Relaxed structures: H2SnMoO6

In H2SnMoO6, every Sn atom was replaced by Zr or Pb. Each began in the structure of H2SnMoO6, and the atoms and the lattice relaxed within its symmetry.

H2PbMoO6 (R-3), held on the lattice of H2SnMoO6, relaxed in PBE (Quantum ESPRESSO):
{"group": "R-3", "cell": {"a": 4.692, "c": 14.324}, "sites": [["H", "6c", 0, 0, 0.244], ["Mo", "3b", 0, 0, 0.5], ["O", "18f", 0.02, 0.3838, 0.9107], ["Pb", "3a", 0, 0, 0]]}
